Relaxed structures: Y2FeIr4P3

In Y2FeIr4P3, one Ir atom in 12 (site 2 of 3) was replaced by Co, Ru or Au. All runs used one cell of 30 atoms, in which the atoms and the lattice relaxed.

Y2FeIr4P3 (C222), spin-polarized, relaxed in r2SCAN:
{"group": "C222", "cell": {"a": 5.703, "b": 5.704, "c": 9.87}, "sites": [["Fe", "2a", 0, 0, 0], ["Ir", "2c", 0, 0.5, 0.5], ["Ir", "2d", 0, 0, 0.5], ["Ir", "4k", 0.25, 0.25, 0.1327], ["P", "2b", 0, 0.5, 0], ["P", "4k", 0.25, 0.25, 0.3621], ["Y", "4k", 0.25, 0.25, 0.7523]]}

Y2FeIr4P3 (C222), spin-polarized, relaxed in PBEsol:
{"group": "C222", "cell": {"a": 5.668, "b": 5.669, "c": 9.785}, "sites": [["Fe", "2a", 0, 0, 0], ["Ir", "2c", 0, 0.5, 0.5], ["Ir", "2d", 0, 0, 0.5], ["Ir", "4k", 0.25, 0.25, 0.87], ["P", "2b", 0, 0.5, 0], ["P", "4k", 0.25, 0.25, 0.6387], ["Y", "4k", 0.25, 0.25, 0.2474]]}

Y2FeIr4P3 (C222), spin-polarized, relaxed in HSE06:
{"group": "C222", "cell": {"a": 5.681, "b": 5.683, "c": 9.87}, "sites": [["Fe", "2a", 0, 0, 0], ["Ir", "2c", 0, 0.5, 0.5], ["Ir", "2d", 0, 0, 0.5], ["Ir", "4k", 0.25, 0.25, 0.1345], ["P", "2b", 0, 0.5, 0], ["P", "4k", 0.25, 0.25, 0.3625], ["Y", "4k", 0.25, 0.25, 0.7519]]}

Co substituting for Ir (site 2 of 3) in Y2FeIr4P3 (C222), 1 in 12, spin-polarized, relaxed in r2SCAN:
{"group": "C222", "cell": {"a": 5.704, "b": 17.092, "c": 9.802}, "sites": [["Co", "2d", 0, 0, 0.5], ["Fe", "2a", 0, 0, 0], ["Fe", "4g", 0, 0.3337, 0], ["Ir", "2c", 0, 0.5, 0.5], ["Ir", "4h", 0, 0.1666, 0.5], ["Ir", "4h", 0, 0.3345, 0.5], ["Ir", "4k", 0.25, 0.25, 0.1328], ["Ir", "8l", 0.2493, 0.0831, 0.8667], ["P", "2b", 0, 0.5, 0], ["P", "4g", 0, 0.1666, 0], ["P", "4k", 0.25, 0.25, 0.3634], ["P", "8l", 0.2392, 0.0795, 0.6339], ["Y", "4k", 0.25, 0.25, 0.7517], ["Y", "8l", 0.2493, 0.4171, 0.2489]]}

Co substituting for Ir (site 2 of 3) in Y2FeIr4P3 (C222), 1 in 12, spin-polarized, relaxed in PBEsol:
{"group": "C222", "cell": {"a": 5.66, "b": 16.96, "c": 9.741}, "sites": [["Co", "2d", 0, 0, 0.5], ["Fe", "2a", 0, 0, 0], ["Fe", "4g", 0, 0.334, 0], ["Ir", "2c", 0, 0.5, 0.5], ["Ir", "4h", 0, 0.1661, 0.5], ["Ir", "4h", 0, 0.3341, 0.5], ["Ir", "4k", 0.25, 0.25, 0.1297], ["Ir", "8l", 0.249, 0.083, 0.8687], ["P", "2b", 0, 0.5, 0], ["P", "4g", 0, 0.1664, 0], ["P", "4k", 0.25, 0.25, 0.3621], ["P", "8l", 0.2392, 0.0796, 0.6347], ["Y", "4k", 0.25, 0.25, 0.7519], ["Y", "8l", 0.2488, 0.4169, 0.2493]]}

Co substituting for Ir (site 2 of 3) in Y2FeIr4P3 (C222), 1 in 12, spin-polarized, relaxed in HSE06:
{"group": "C222", "cell": {"a": 5.69, "b": 17.077, "c": 9.781}, "sites": [["Co", "2d", 0, 0, 0.5], ["Fe", "2a", 0, 0, 0], ["Fe", "4g", 0, 0.3337, 0], ["Ir", "2c", 0, 0.5, 0.5], ["Ir", "4h", 0, 0.1677, 0.5], ["Ir", "4h", 0, 0.3348, 0.5], ["Ir", "4k", 0.25, 0.25, 0.1341], ["Ir", "8l", 0.2496, 0.0831, 0.8653], ["P", "2b", 0, 0.5, 0], ["P", "4g", 0, 0.1665, 0], ["P", "4k", 0.25, 0.25, 0.3638], ["P", "8l", 0.2403, 0.08, 0.6332], ["Y", "4k", 0.25, 0.25, 0.7522], ["Y", "8l", 0.2495, 0.0825, 0.2493]]}

Ru substituting for Ir (site 2 of 3) in Y2FeIr4P3 (C222), 1 in 12, spin-polarized, relaxed in r2SCAN:
{"group": "C222", "cell": {"a": 5.72, "b": 17.159, "c": 9.8}, "sites": [["Fe", "2a", 0, 0, 0], ["Fe", "4g", 0, 0.3331, 0], ["Ir", "2c", 0, 0.5, 0.5], ["Ir", "4h", 0, 0.1673, 0.5], ["Ir", "4h", 0, 0.3338, 0.5], ["Ir", "4k", 0.25, 0.25, 0.1327], ["Ir", "8l", 0.2499, 0.4165, 0.8677], ["P", "2b", 0, 0.5, 0], ["P", "4g", 0, 0.1667, 0], ["P", "4k", 0.25, 0.25, 0.3633], ["P", "8l", 0.2454, 0.0816, 0.6356], ["Ru", "2d", 0, 0, 0.5], ["Y", "4k", 0.25, 0.25, 0.7526], ["Y", "8l", 0.2491, 0.4168, 0.2464]]}

Ru substituting for Ir (site 2 of 3) in Y2FeIr4P3 (C222), 1 in 12, spin-polarized, relaxed in PBEsol:
{"group": "C222", "cell": {"a": 5.684, "b": 17.054, "c": 9.718}, "sites": [["Fe", "2a", 0, 0, 0], ["Fe", "4g", 0, 0.3332, 0], ["Ir", "2c", 0, 0.5, 0.5], ["Ir", "4h", 0, 0.1673, 0.5], ["Ir", "4h", 0, 0.3339, 0.5], ["Ir", "4k", 0.25, 0.25, 0.1299], ["Ir", "8l", 0.2498, 0.4165, 0.8703], ["P", "2b", 0, 0.5, 0], ["P", "4g", 0, 0.1667, 0], ["P", "4k", 0.25, 0.25, 0.3626], ["P", "8l", 0.2453, 0.0816, 0.6362], ["Ru", "2d", 0, 0, 0.5], ["Y", "4k", 0.25, 0.25, 0.753], ["Y", "8l", 0.2493, 0.4168, 0.2461]]}

Ru substituting for Ir (site 2 of 3) in Y2FeIr4P3 (C222), 1 in 12, spin-polarized, relaxed in HSE06:
{"group": "C222", "cell": {"a": 5.7, "b": 17.098, "c": 9.796}, "sites": [["Fe", "2a", 0, 0, 0], ["Fe", "4g", 0, 0.3331, 0], ["Ir", "2c", 0, 0.5, 0.5], ["Ir", "4h", 0, 0.1673, 0.5], ["Ir", "4h", 0, 0.3339, 0.5], ["Ir", "4k", 0.25, 0.25, 0.1346], ["Ir", "8l", 0.2499, 0.4165, 0.8657], ["P", "2b", 0, 0.5, 0], ["P", "4g", 0, 0.1667, 0], ["P", "4k", 0.25, 0.25, 0.3639], ["P", "8l", 0.245, 0.0815, 0.635], ["Ru", "2d", 0, 0, 0.5], ["Y", "4k", 0.25, 0.25, 0.7524], ["Y", "8l", 0.2492, 0.4169, 0.2467]]}

Au substituting for Ir (site 2 of 3) in Y2FeIr4P3 (C222), 1 in 12, spin-polarized, relaxed in r2SCAN:
{"group": "C222", "cell": {"a": 5.735, "b": 17.139, "c": 9.927}, "sites": [["Au", "2d", 0, 0, 0.5], ["Fe", "2a", 0, 0, 0], ["Fe", "4g", 0, 0.3328, 0], ["Ir", "2c", 0, 0.5, 0.5], ["Ir", "4h", 0, 0.167, 0.5], ["Ir", "4h", 0, 0.3337, 0.5], ["Ir", "4k", 0.25, 0.25, 0.1327], ["Ir", "8l", 0.2489, 0.4165, 0.8702], ["P", "2b", 0, 0.5, 0], ["P", "4g", 0, 0.1669, 0], ["P", "4k", 0.25, 0.25, 0.3619], ["P", "8l", 0.2321, 0.4121, 0.6435], ["Y", "4k", 0.25, 0.25, 0.751], ["Y", "8l", 0.248, 0.0842, 0.2468]]}

Au substituting for Ir (site 2 of 3) in Y2FeIr4P3 (C222), 1 in 12, spin-polarized, relaxed in PBEsol:
{"group": "C222", "cell": {"a": 5.698, "b": 17.043, "c": 9.834}, "sites": [["Au", "2d", 0, 0, 0.5], ["Fe", "2a", 0, 0, 0], ["Fe", "4g", 0, 0.3327, 0], ["Ir", "2c", 0, 0.5, 0.5], ["Ir", "4h", 0, 0.1671, 0.5], ["Ir", "4h", 0, 0.3337, 0.5], ["Ir", "4k", 0.25, 0.25, 0.1303], ["Ir", "8l", 0.2489, 0.4165, 0.8727], ["P", "2b", 0, 0.5, 0], ["P", "4g", 0, 0.167, 0], ["P", "4k", 0.25, 0.25, 0.3613], ["P", "8l", 0.234, 0.4123, 0.6437], ["Y", "4k", 0.25, 0.25, 0.7514], ["Y", "8l", 0.2485, 0.084, 0.2463]]}

Au substituting for Ir (site 2 of 3) in Y2FeIr4P3 (C222), 1 in 12, spin-polarized, relaxed in HSE06:
{"group": "C222", "cell": {"a": 5.707, "b": 17.048, "c": 9.955}, "sites": [["Au", "2d", 0, 0, 0.5], ["Fe", "2a", 0, 0, 0], ["Fe", "4g", 0, 0.3328, 0], ["Ir", "2c", 0, 0.5, 0.5], ["Ir", "4h", 0, 0.1663, 0.5], ["Ir", "4h", 0, 0.3333, 0.5], ["Ir", "4k", 0.25, 0.25, 0.1347], ["Ir", "8l", 0.2489, 0.4166, 0.8685], ["P", "2b", 0, 0.5, 0], ["P", "4g", 0, 0.1669, 0], ["P", "4k", 0.25, 0.25, 0.3623], ["P", "8l", 0.2304, 0.4117, 0.6438], ["Y", "4k", 0.25, 0.25, 0.7493], ["Y", "8l", 0.248, 0.0846, 0.2474]]}
